Monoclinic Cr2AlBi from first principles

The starting structure is that of CrSi (P2_13), with Si replaced by equal parts of Al and Bi in one ordered arrangement.

Structure relaxed by LDA in the program VASP.

Computing times, on virtual CPUs of a shared server
Method | k-points | One run
LDA (VASP) | 8×8×8 | 3.6 min on 16 CPUs
One run is the wall time to compute the 8-atom cell from scratch, at fixed geometry with those k-points, plus any analysis of its bands, orbitals and charges, which differs between methods.

The density of states is a broadened average over interpolated bands, and can be 20% or more from the value at the Fermi level itself. Bulk Cr2AlBi was computed with parallel spins. At its relaxed geometry under LDA, one antiparallel start ends within 15 meV per magnetic atom, so the true order is left open.

The crystal is monoclinic (P21). Its primitive cell in extended XYZ format, in Å:
8
Lattice="0 -0.0694 4.9497 -5.0551 0 0 0 -4.921 -0.0003" pbc="T T T"
Al -1.757 -2.028 0.721
Al -4.284 -2.962 4.228
Cr -3.202 -0.744 4.177
Cr -1.89 -2.971 3.176
Cr -4.417 -2.02 1.774
Cr -0.675 -4.246 0.772
Bi -3.262 -4.489 1.603
Bi -0.734 -0.501 3.346

Method | Formation energy (eV/atom) | Spin moment per atom (μB) | Volume per atom (Å³) | Density of states at E_F (states/eV per atom)
LDA | 0.516 | 0.44 | 15.39 | 1.10

It has no band gap in LDA, and the states at the Fermi level are mainly Cr d. The machine-learned potential MACE-MPA-0 has no result, as it relaxes the parent to another structure.

In LDA it is unstable against its elements.